Mn4FeNi5 (P2/m)

Mn4FeNi5 was built from Mn2Fe3 (R-3m; itself made from Fe by substitution) by replacing 83.3% of the Fe by Ni in an ordered pattern.

GPAW relaxed the cell in PBEsol, with GPAW's PBE PAW data sets, plane waves to 600 eV, Gaussian smearing of 0.1 eV. That geometry also served for r2SCAN (VASP). A copy was also relaxed with the machine-learned potential MACE-MPA-0.

Computing times, on virtual CPUs of a shared Intel Xeon server
Method | k-points | One run
PBEsol (GPAW) | 13×8×3 | 39 min on 8 CPUs
r2SCAN (VASP) | 13×8×3 | not given
MACE-MPA-0 | n/a | under 1 s on 1 CPU
PBEsol+DMFT (w2dynamics) | 14×8×4 | not given
One run is the wall time to compute the 10-atom cell from scratch, at fixed geometry with those k-points, plus any analysis of its bands, orbitals and charges, which differs between methods. DMFT's k-points and times are for primitive cells, which can have fewer atoms, and one run covers its bands and all the iterations of its loop.

The formation energy's elemental references include antiferromagnetic fcc Mn. The density of states is a broadened average over interpolated bands, and can be 20% or more from the value at the Fermi level itself. The spins were started parallel, and another order may lie lower.

The crystal is monoclinic (P2/m). Its primitive cell in POSCAR format:
Mn4FeNi5
1.0
-1.2265 -2.1243 0
-3.6806 2.125 0.0028
1.2325 -0.7116 -10.0752
Mn Ni Fe
4 5 1
Direct
0 0.3019 0.9073
0.5 0.8015 0.9027
0 0.6981 0.0927
0.5 0.1985 0.0973
0 0.1011 0.2994
0.5 0.6022 0.2981
0.5 0 0.5
0 0.8989 0.7006
0.5 0.3978 0.7019
0 0.5 0.5

Property | Method and value
Formation energy (eV/atom) | PBEsol gives −0.001, MACE-MPA-0 gives −0.017
Spin moment per atom (μB) | PBEsol gives 0.52, r2SCAN gives 1.60
Volume per atom (Å³) | PBEsol gives 10.50, MACE-MPA-0 gives 11.15
Bulk modulus (GPa) | MACE-MPA-0 gives 160
Density of states within 0.4 eV of E_F (states/eV per atom) | PBEsol gives 1.33, r2SCAN gives 1.03

It has no band gap in PBEsol, and the states at the Fermi level are mainly Ni d and Mn d. Dynamical mean-field theory (PBEsol+DMFT in w2dynamics; U = 6.6 eV and J = 0.82 eV on Fe d; U = 6 eV and J = 0.76 eV on Mn d; U = 8.5 eV and J = 0.93 eV on Ni d) describes the paramagnet at 600 K. Such results depend on U and J. The paramagnet is a metal whose carriers scatter off the localised d electrons of Fe, so no mass enhancement is given. It has unscreened d moments of up to 2.3 μB.

At 0 K, MACE-MPA-0 finds no imaginary vibration in a supercell of 80 atoms. Its PBEsol energy of mixing from Mn2Fe3 and Mn2Ni3 in the R-3m structure is −13 meV/atom.